Relaxed structures: Mg3Zn2Sn

In Mg3Zn2Sn, a fraction x of the Mg atoms was replaced by Cd. Every composition used one cell of 12 atoms with 6 of these sites, and the atoms and the lattice relaxed.

Mg3Zn2Sn (P4/mmm), relaxed in r2SCAN (our DFT code):
{"group": "P4/mmm", "cell": {"a": 3.279, "c": 10.83}, "sites": [["Mg", "1a", 0, 0, 0], ["Mg", "2g", 0, 0, 0.2981], ["Sn", "1d", 0.5, 0.5, 0.5], ["Zn", "2h", 0.5, 0.5, 0.1452]]}

Mg3Zn2Sn (P4/mmm), relaxed in PBEsol (our DFT code):
{"group": "P4/mmm", "cell": {"a": 3.231, "c": 11.12}, "sites": [["Mg", "1a", 0, 0, 0], ["Mg", "2g", 0, 0, 0.2985], ["Sn", "1d", 0.5, 0.5, 0.5], ["Zn", "2h", 0.5, 0.5, 0.1476]]}

Mg3Zn2Sn (P4/mmm), relaxed in r2SCAN+rVV10 (our DFT code):
{"group": "P4/mmm", "cell": {"a": 3.268, "c": 10.788}, "sites": [["Mg", "1a", 0, 0, 0], ["Mg", "2g", 0, 0, 0.2981], ["Sn", "1d", 0.5, 0.5, 0.5], ["Zn", "2h", 0.5, 0.5, 0.145]]}

Mg3Zn2Sn (P4/mmm), relaxed in HSE06 (our DFT code):
{"group": "P4/mmm", "cell": {"a": 3.308, "c": 10.943}, "sites": [["Mg", "1a", 0, 0, 0], ["Mg", "2g", 0, 0, 0.3008], ["Sn", "1d", 0.5, 0.5, 0.5], ["Zn", "2h", 0.5, 0.5, 0.1468]]}

Mg3Zn2Sn (P4/mmm), relaxed in HISS (our DFT code):
{"group": "P4/mmm", "cell": {"a": 3.301, "c": 10.909}, "sites": [["Mg", "1a", 0, 0, 0], ["Mg", "2g", 0, 0, 0.3005], ["Sn", "1d", 0.5, 0.5, 0.5], ["Zn", "2h", 0.5, 0.5, 0.146]]}

Mg3Zn2Sn (P4/mmm), relaxed in WC (SIESTA):
{"group": "P4/mmm", "cell": {"a": 3.254, "c": 10.935}, "sites": [["Mg", "1a", 0, 0, 0], ["Mg", "2g", 0, 0, 0.2962], ["Sn", "1d", 0.5, 0.5, 0.5], ["Zn", "2h", 0.5, 0.5, 0.143]]}

Mg5CdZn4Sn2 (I4/mmm), relaxed in PBEsol (our DFT code):
{"group": "I4/mmm", "cell": {"a": 4.358, "c": 24.46}, "sites": [["Cd", "2a", 0, 0, 0], ["Mg", "2b", 0, 0, 0.5], ["Mg", "4e", 0, 0, 0.1519], ["Mg", "4e", 0, 0, 0.349], ["Sn", "4d", 0, 0.5, 0.25], ["Zn", "8g", 0, 0.5, 0.0771]]}

Mg5CdZn4Sn2 (I4/mmm), relaxed in r2SCAN+rVV10 (our DFT code):
{"group": "I4/mmm", "cell": {"a": 4.353, "c": 24.455}, "sites": [["Cd", "2a", 0, 0, 0], ["Mg", "2b", 0, 0, 0.5], ["Mg", "4e", 0, 0, 0.1519], ["Mg", "4e", 0, 0, 0.3493], ["Sn", "4d", 0, 0.5, 0.25], ["Zn", "8g", 0, 0.5, 0.0771]]}

Mg5CdZn4Sn2 (I4/mmm), relaxed in HISS (our DFT code):
{"group": "I4/mmm", "cell": {"a": 4.343, "c": 25.333}, "sites": [["Cd", "2a", 0, 0, 0], ["Mg", "2b", 0, 0, 0.5], ["Mg", "4e", 0, 0, 0.154], ["Mg", "4e", 0, 0, 0.3471], ["Sn", "4d", 0, 0.5, 0.25], ["Zn", "8g", 0, 0.5, 0.078]]}

Mg3Cd3Zn4Sn2 (I4/mmm), relaxed in PBEsol (our DFT code):
{"group": "I4/mmm", "cell": {"a": 4.287, "c": 25.427}, "sites": [["Cd", "2a", 0, 0, 0], ["Cd", "4e", 0, 0, 0.3533], ["Mg", "2b", 0, 0, 0.5], ["Mg", "4e", 0, 0, 0.155], ["Sn", "4d", 0, 0.5, 0.25], ["Zn", "8g", 0, 0.5, 0.0759]]}

Mg3Cd3Zn4Sn2 (I4/mmm), relaxed in BEEF-vdW (VASP):
{"group": "I4/mmm", "cell": {"a": 4.413, "c": 26.24}, "sites": [["Cd", "2a", 0, 0, 0], ["Cd", "4e", 0, 0, 0.3505], ["Mg", "2b", 0, 0, 0.5], ["Mg", "4e", 0, 0, 0.1552], ["Sn", "4d", 0, 0.5, 0.25], ["Zn", "8g", 0, 0.5, 0.0764]]}

Mg3Cd3Zn4Sn2 (I4/mmm), relaxed in r2SCAN+rVV10 (our DFT code):
{"group": "I4/mmm", "cell": {"a": 4.292, "c": 25.431}, "sites": [["Cd", "2a", 0, 0, 0], ["Cd", "4e", 0, 0, 0.3543], ["Mg", "2b", 0, 0, 0.5], ["Mg", "4e", 0, 0, 0.1553], ["Sn", "4d", 0, 0.5, 0.25], ["Zn", "8g", 0, 0.5, 0.0757]]}

Mg3Cd3Zn4Sn2 (I4/mmm), relaxed in HSE06 (our DFT code):
{"group": "I4/mmm", "cell": {"a": 4.343, "c": 25.97}, "sites": [["Cd", "2a", 0, 0, 0], ["Cd", "4e", 0, 0, 0.3521], ["Mg", "2b", 0, 0, 0.5], ["Mg", "4e", 0, 0, 0.1565], ["Sn", "4d", 0, 0.5, 0.25], ["Zn", "8g", 0, 0.5, 0.0765]]}

Mg3Cd3Zn4Sn2 (I4/mmm), relaxed in HISS (our DFT code):
{"group": "I4/mmm", "cell": {"a": 4.329, "c": 25.854}, "sites": [["Cd", "2a", 0, 0, 0], ["Cd", "4e", 0, 0, 0.3528], ["Mg", "2b", 0, 0, 0.5], ["Mg", "4e", 0, 0, 0.1565], ["Sn", "4d", 0, 0.5, 0.25], ["Zn", "8g", 0, 0.5, 0.0763]]}

Mg3Cd3Zn4Sn2 (I4/mmm), relaxed in WC (SIESTA):
{"group": "I4/mmm", "cell": {"a": 4.285, "c": 25.376}, "sites": [["Cd", "2a", 0, 0, 0], ["Cd", "4e", 0, 0, 0.3531], ["Mg", "2b", 0, 0, 0.5], ["Mg", "4e", 0, 0, 0.154], ["Sn", "4d", 0, 0.5, 0.25], ["Zn", "8g", 0, 0.5, 0.0759]]}

MgCd5Zn4Sn2 (I4/mmm), unstable to distortion according to a learned potential, relaxed in PBEsol (our DFT code):
{"group": "I4/mmm", "cell": {"a": 4.298, "c": 25.64}, "sites": [["Cd", "2b", 0, 0, 0.5], ["Cd", "4e", 0, 0, 0.1492], ["Cd", "4e", 0, 0, 0.3477], ["Mg", "2a", 0, 0, 0], ["Sn", "4d", 0, 0.5, 0.25], ["Zn", "8g", 0, 0.5, 0.0759]]}

MgCd5Zn4Sn2 (I4/mmm), unstable to distortion according to a learned potential, relaxed in r2SCAN+rVV10 (our DFT code):
{"group": "I4/mmm", "cell": {"a": 4.303, "c": 25.717}, "sites": [["Cd", "2b", 0, 0, 0.5], ["Cd", "4e", 0, 0, 0.1483], ["Cd", "4e", 0, 0, 0.3482], ["Mg", "2a", 0, 0, 0], ["Sn", "4d", 0, 0.5, 0.25], ["Zn", "8g", 0, 0.5, 0.0754]]}

MgCd5Zn4Sn2 (I4/mmm), unstable to distortion according to a learned potential, relaxed in HISS (our DFT code):
{"group": "I4/mmm", "cell": {"a": 4.352, "c": 26.068}, "sites": [["Cd", "2b", 0, 0, 0.5], ["Cd", "4e", 0, 0, 0.15], ["Cd", "4e", 0, 0, 0.3467], ["Mg", "2a", 0, 0, 0], ["Sn", "4d", 0, 0.5, 0.25], ["Zn", "8g", 0, 0.5, 0.0762]]}

Cd3Zn2Sn (P4/mmm), relaxed in r2SCAN (our DFT code):
{"group": "P4/mmm", "cell": {"a": 3.067, "c": 13.007}, "sites": [["Cd", "1a", 0, 0, 0], ["Cd", "2g", 0, 0, 0.3012], ["Sn", "1d", 0.5, 0.5, 0.5], ["Zn", "2h", 0.5, 0.5, 0.152]]}

Cd3Zn2Sn (P4/mmm), relaxed in PBEsol (our DFT code):
{"group": "P4/mmm", "cell": {"a": 3.044, "c": 12.828}, "sites": [["Cd", "1a", 0, 0, 0], ["Cd", "2g", 0, 0, 0.3025], ["Sn", "1d", 0.5, 0.5, 0.5], ["Zn", "2h", 0.5, 0.5, 0.1524]]}

Cd3Zn2Sn (P4/mmm), relaxed in BEEF-vdW (VASP):
{"group": "P4/mmm", "cell": {"a": 3.157, "c": 13.387}, "sites": [["Cd", "1a", 0, 0, 0], ["Cd", "2g", 0, 0, 0.305], ["Sn", "1d", 0.5, 0.5, 0.5], ["Zn", "2h", 0.5, 0.5, 0.1532]]}

Cd3Zn2Sn (P4/mmm), relaxed in r2SCAN+rVV10 (our DFT code):
{"group": "P4/mmm", "cell": {"a": 3.048, "c": 12.887}, "sites": [["Cd", "1a", 0, 0, 0], ["Cd", "2g", 0, 0, 0.3013], ["Sn", "1d", 0.5, 0.5, 0.5], ["Zn", "2h", 0.5, 0.5, 0.1519]]}

Cd3Zn2Sn (P4/mmm), relaxed in HISS (our DFT code):
{"group": "P4/mmm", "cell": {"a": 3.082, "c": 13.052}, "sites": [["Cd", "1a", 0, 0, 0], ["Cd", "2g", 0, 0, 0.3043], ["Sn", "1d", 0.5, 0.5, 0.5], ["Zn", "2h", 0.5, 0.5, 0.1532]]}
